Crystal record: Zr2Pd2InSb (I-42d)

The starting structure is a calculated one from the Open Quantum Materials Database.

Method
The geometry is from HSE06 (VASP, 450 eV cutoff) under symmetry constraints. Single-point runs followed with the hybrid PBE0 (VASP). Values from r2SCAN (VASP) and the machine-learned potential PET-OMAD-S follow a separate relaxation.

Computing times, on virtual CPUs of a shared Intel Xeon server
Method | k-points | One run
HSE06 (VASP) | 3×3×3 | 24 min on 16 CPUs
r2SCAN (VASP) | 6×6×6 | 3.1 min on 8 CPUs
LAK (VASP) | 6×6×6 | 13 min on 2 CPUs
PBE0 (VASP) | 3×3×3 | 15 min on 16 CPUs
PET-OMAD-S | n/a | under 1 s on 1 CPU
One run is the wall time to compute the 12-atom cell from scratch, at fixed geometry with those k-points, plus any analysis of its bands, orbitals and charges, which differs between methods. Semilocal runs correct the energies, forces and stresses of HSE06 (VASP) for a coarse k-mesh, and a single run's time leaves them out.

Spin-orbit coupling is left out of the properties listed below, though the crystal holds Sb. PBE0 is a global hybrid on PBE. PBE0 typically makes a semiconductor's gap 0.5 eV too wide. The HSE06 k-mesh is coarse, which can put its gap about 0.05 eV off.

Structure
The crystal is tetragonal (I-42d). Its primitive cell in extended XYZ format, in Å:
12
Lattice="-3.1651 3.1651 6.3602 3.1651 -3.1651 6.3602 3.1651 3.1651 -6.3602" pbc="T T T"
Zr 0 3.165 6.302
Zr 0 3.165 0.058
Zr 0 0 9.598
Zr 0 0 3.122
Pd 1.583 1.534 4.77
Pd 4.699 1.583 1.59
Pd 1.583 1.631 -1.59
Pd -1.534 1.583 7.95
In 0 3.165 3.18
In 0 0 0
Sb 3.165 0 3.18
Sb 0 0 6.36

Properties
Property | HSE06 | r2SCAN | PET-OMAD-S | PBE0
Band gap (eV) | 0.67 | 0.57 | n/a | 1.27
Formation energy (eV/atom) | −0.922 | −0.839 | −0.745 | n/a
Volume per atom (Å³) | 21.24 | 21.47 | 20.91 | n/a
Bulk modulus (GPa) | n/a | n/a | 122 | n/a
Harmonic-mean hole mass (m_e) | 0.55 | 0.61 | n/a | n/a

In HSE06 the gap is direct; the valence edge is mainly Zr d and Pd p; the conduction edge is mainly Zr d and Pd d.

Stability
At 0 K, PET-OMAD-S finds no imaginary vibration at the zone centre.